Relaxed structures: VRuFePt

In VRuFePt, every Fe atom was replaced by Cr or Ni. Each began in the structure of VRuFePt, and the atoms and the lattice relaxed within its symmetry.

VRuFePt (Pmmm), spin-polarized, relaxed in PBEsol (VASP) (doubtful):
{"group": "Pmmm", "cell": {"a": 3.621, "b": 3.718, "c": 3.83}, "sites": [["Fe", "1g", 0, 0.5, 0.5], ["Pt", "1d", 0.5, 0, 0.5], ["Ru", "1f", 0.5, 0.5, 0], ["V", "1a", 0, 0, 0]]}

VRuCrPt (Pmmm), unstable to distortion according to a learned potential, relaxed in PBEsol (VASP):
{"group": "Pmmm", "cell": {"a": 3.654, "b": 3.785, "c": 3.787}, "sites": [["Cr", "1g", 0, 0.5, 0.5], ["Pt", "1f", 0.5, 0.5, 0], ["Ru", "1d", 0.5, 0, 0.5], ["V", "1a", 0, 0, 0]]}

VRuNiPt (Pmmm), relaxed in PBEsol (VASP):
{"group": "Pmmm", "cell": {"a": 3.559, "b": 3.701, "c": 3.886}, "sites": [["Ni", "1g", 0, 0.5, 0.5], ["Pt", "1d", 0.5, 0, 0.5], ["Ru", "1f", 0.5, 0.5, 0], ["V", "1a", 0, 0, 0]]}
